In2Al6As7P (P3m1)

In2Al6As7P was built from In2Al6As7Sb (P3m1; itself made from AlAs by substitution) by replacing Sb by P.

The geometry is from r2SCAN (VASP, 450 eV cutoff) under symmetry constraints. Single-point runs followed with the hybrid HSE06 (VASP). Values from PBEsol (VASP) follow a separate relaxation.

Computing times, on virtual CPUs of a shared Intel Xeon server
Method | k-points | One run
r2SCAN (VASP) | 9×9×1 | not given
r2SCAN (GPAW) | 9×9×1 | 9.2 min on 8 CPUs
PBEsol (VASP) | 9×9×1 | not given
rSCAN (GPAW) | 9×9×1 | 9 min on 2 CPUs
SCAN+rVV10 (VASP) | 9×9×1 | not given
HSE06 (VASP) | 8×8×1 | not given
r2SCAN50 (VASP) | 4×4×1 | not given
One run is the wall time to compute the 16-atom cell from scratch, at fixed geometry with those k-points, plus any analysis of its bands, orbitals and charges, which differs between methods. HSE06 (VASP) takes its exact exchange from every second k-point along each axis. Semilocal runs correct the energies, forces and stresses of r2SCAN50 (VASP) for a coarse k-mesh, and a single run's time leaves them out.

The HSE06 k-mesh misses a band edge, which was reached by a step of 0.11 eV along the r2SCAN bands. The formation energy's elemental references include orthorhombic P.

The crystal is trigonal (P3m1). Its primitive cell in extended XYZ format, in Å:
16
Lattice="4.0604 0 0 -2.0302 3.5164 0 0 0 26.7632" pbc="T T T"
Al 2.03 1.172 0.064
Al 0 0 3.338
Al 2.03 1.172 6.613
Al 0 0 9.886
Al 2.03 1.172 20.275
Al 0 0 23.553
As 2.03 1.172 2.531
As 0 0 5.806
As 2.03 1.172 9.08
As 2.03 1.172 15.802
As 0 0 19.483
As 2.03 1.172 22.745
As 0 0 26.02
In 2.03 1.172 13.176
In 0 0 16.842
P 0 0 12.253

At 0 K, the machine-learned potential PET-OMat-S finds no imaginary vibration in a supercell of 64 atoms.

Property | Method and value
Band gap (eV) | r2SCAN gives 1.40, HSE06 gives 1.78, PBEsol gives 0.92
Formation energy (eV/atom) | r2SCAN gives −0.553, PBEsol gives −0.364
Volume per atom (Å³) | r2SCAN gives 23.88, PBEsol gives 23.85
Harmonic-mean electron mass (m_e) | r2SCAN gives 0.332, PBEsol gives 0.093

In r2SCAN the gap is indirect; the valence edge is mainly As p. r2SCAN50 typically makes a semiconductor's gap 2.2 eV too wide. The hybrid r2SCAN50 in the program VASP disagrees on the band gap, giving 3.96 eV.